Computed properties of Ba2GaSb2 (Cmc21)

Ba2GaSb2 was built from Ba2GaBi2 (Cmc21) by replacing Bi by Sb.

Structure relaxed by r2SCAN in the program VASP. Relaxed separately: PBEsol (GPAW) and the machine-learned potential PET-MAD-S 1.6.

Computing times, on virtual CPUs of a shared Intel Xeon server
Method | k-points | One run
r2SCAN (VASP) | 7×7×4 | not given
r2SCAN (GPAW) | 7×7×4 | 25 min on 8 CPUs
PBEsol (GPAW) | 7×7×4 | 9.5 min on 8 CPUs
PET-MAD-S 1.6 | n/a | under 1 s on 1 CPU
One run is the wall time to compute the 10-atom cell from scratch, at fixed geometry with those k-points, plus any analysis of its bands, orbitals and charges, which differs between methods.

The density of states is a broadened average over interpolated bands, and can be 20% or more from the value at the Fermi level itself.

The crystal is orthorhombic, Cmc21 (No. 36), with a = 4.807 Å, b = 17.478 Å, c = 9.209 Å. Its sites are Ga 4a (0, 0.4143, 0.352); Ba 4a (0, 0.0311, 0.502), 4a (0, 0.2052, 0.155); Sb 4a (0, 0.1626, 0.787), 4a (0, 0.5581, 0.218).

Property | Method and value
Formation energy (eV/atom) | r2SCAN gives −0.943, PBEsol gives −0.780, PET-MAD-S 1.6 gives −0.964
Volume per atom (Å³) | r2SCAN gives 38.69, PBEsol gives 36.85, PET-MAD-S 1.6 gives 37.70
Bulk modulus (GPa) | PET-MAD-S 1.6 gives 31
Density of states at E_F (states/eV per atom) | r2SCAN gives 0.31, PBEsol gives 0.34

It has no band gap in r2SCAN, and the states at the Fermi level are mainly Sb p and Ga s.

At 0 K, PET-MAD-S 1.6 finds no imaginary vibration in a supercell of 20 atoms.